Relaxed structures: ScPd3

In ScPd3, one Pd atom in 24 was replaced by Al, Si or Sn. All runs used one cell of 32 atoms, in which the atoms and the lattice relaxed.

Al substituting for Pd in ScPd3 (Pm-3m), 1 in 24, relaxed in PBEsol (VASP):
{"group": "P4/mmm", "cell": {"a": 7.958, "c": 7.742}, "sites": [["Al", "1a", 0, 0, 0], ["Pd", "1b", 0, 0, 0.5], ["Pd", "1c", 0.5, 0.5, 0], ["Pd", "1d", 0.5, 0.5, 0.5], ["Pd", "2e", 0, 0.5, 0.5], ["Pd", "2f", 0, 0.5, 0], ["Pd", "8s", 0, 0.2469, 0.239], ["Pd", "8t", 0.2488, 0.5, 0.253], ["Sc", "4j", 0.2613, 0.2613, 0], ["Sc", "4k", 0.2482, 0.2482, 0.5]]}

Si substituting for Pd in ScPd3 (Pm-3m), 1 in 24, relaxed in PBEsol (VASP):
{"group": "P4/mmm", "cell": {"a": 7.945, "c": 7.729}, "sites": [["Pd", "1b", 0, 0, 0.5], ["Pd", "1c", 0.5, 0.5, 0], ["Pd", "1d", 0.5, 0.5, 0.5], ["Pd", "2e", 0, 0.5, 0.5], ["Pd", "2f", 0, 0.5, 0], ["Pd", "8s", 0, 0.2453, 0.2369], ["Pd", "8t", 0.2486, 0.5, 0.2526], ["Sc", "4j", 0.2603, 0.2603, 0], ["Sc", "4k", 0.2492, 0.2492, 0.5], ["Si", "1a", 0, 0, 0]]}

Sn substituting for Pd in ScPd3 (Pm-3m), 1 in 24, relaxed in PBEsol (VASP):
{"group": "P4/mmm", "cell": {"a": 7.986, "c": 7.776}, "sites": [["Pd", "1b", 0, 0, 0.5], ["Pd", "1c", 0.5, 0.5, 0], ["Pd", "1d", 0.5, 0.5, 0.5], ["Pd", "2e", 0, 0.5, 0.5], ["Pd", "2f", 0, 0.5, 0], ["Pd", "8s", 0, 0.2517, 0.2448], ["Pd", "8t", 0.2497, 0.5, 0.2528], ["Sc", "4j", 0.264, 0.264, 0], ["Sc", "4k", 0.2498, 0.2498, 0.5], ["Sn", "1a", 0, 0, 0]]}
